Relaxed structures: Hf2ZrTiO8

In Hf2ZrTiO8, one O atom in 16 (4-fold site) was replaced by N, P or Se. All runs used one cell of 24 atoms, in which the atoms and the lattice relaxed.

N substituting for O (4-fold site) in Hf2ZrTiO8 (P-42m), 1 in 16, spin-polarized, relaxed in PBE (VASP):
24
Lattice="-5.1081 0.0369 -5.1081 -5.0738 0 5.0738 5.0725 5.083 -0.0014" pbc="T T T"
Hf -2.574 2.582 -5.091
O -4.019 1.132 -4.019
O -1.124 4.026 -4.019
Zr -2.552 0.033 -2.552
Hf -5.091 2.582 -2.574
Hf -0.026 2.551 -2.552
Zr -2.572 5.105 -2.572
O -3.636 1.529 -1.505
O -1.507 3.615 -1.507
O -6.188 1.115 -1.114
N -1.073 1.068 -1.073
O -4.019 4.026 -1.124
O 1.058 4.02 -1.085
Ti -5.104 0.031 -0.031
Hf -2.552 2.551 -0.026
Ti -5.095 5.105 -0.021
O -4.012 1.088 1.062
O -1.085 4.02 1.058
O -6.579 1.529 1.437
O -1.498 1.522 1.487
O -3.604 3.594 1.47
O 1.482 3.583 1.482
O -3.587 1.522 3.576
O -1.497 3.583 3.577
